Crystal record: LiMnP2 (P21/c)

The starting structure is that of LiP (P21/c), with the Li on one of its sites replaced by Mn.

Method
VASP relaxed the atoms and the lattice in PBE, with PBE PAW potentials (Li_sv, P, Mn_pv), a 520 eV cutoff, Gaussian smearing of 0.1 eV and 5×7×3 k-points along the computed cell's own vectors. The spins are collinear and spin–orbit coupling is left out, so no moment has an orbital part. An atom's moment is the part within a sphere round it, so the atoms' moments needn't add up to the cell's.

Computing times, on virtual CPUs of a shared server
Method | k-points | Work | Runs | Total CPU time
PBE (VASP) | 5×7×3 | 1 cell of 16 atoms, relaxed | 6 | 86 min
A total includes any relaxation, mostly from another method's geometry, and further runs for band edges, spin states, other properties or references, whose cells and meshes can differ.

The atoms moved far, or the cell changed much in shape, as it relaxed. So its bonds may not be those of the starting structure. The PBE formation energy is against the pure elements, each relaxed by the same method, and has no fitted corrections. In a test on known compounds, such values lay typically 0.05 eV per atom from measured enthalpies, and over 0.18 in one case of ten. It doesn't show whether the crystal is stable against other compounds.

Structure
The crystal is monoclinic, P21/c (No. 14), with a = 6.083 Å, b = 4.073 Å, c = 9.811 Å, β = 118.1°. These and the sites are of the conventional cell, and the computed one has 16 atoms.

Element | Site | Position | Spin moment in PBE (μB)
Li | 4e | 0.1824, 0.0739, 0.4824 | 0.00
P | 4e | 0.2003, 0.0565, 0.2158 | 0.00
P | 4e | 0.3977, 0.9210, 0.0745 | 0.00
Mn | 4e | 0.1880, 0.5550, 0.3109 | 0.00

Results
Property | Method and value
Net spin moment of the 16-atom cell | PBE gives 0.00 μB
Formation energy | PBE gives −0.329 eV/atom
Volume | PBE gives 13.41 Å³ per atom

In PBE the state given has no atom with a moment of 0.1 μB or more, and no gap or one of under 0.1 eV. Its spins started with sizes of 4 μB on Mn. The crystal was first relaxed from a start with parallel spins, and two other patterns of signs were then tried at that geometry. Both ended with much the same moments as the first. An order that wasn't tried may lie lower. The relaxation kept the symmetry of the atoms and their starting spins. Any distortions of under 0.02 Å were then averaged out.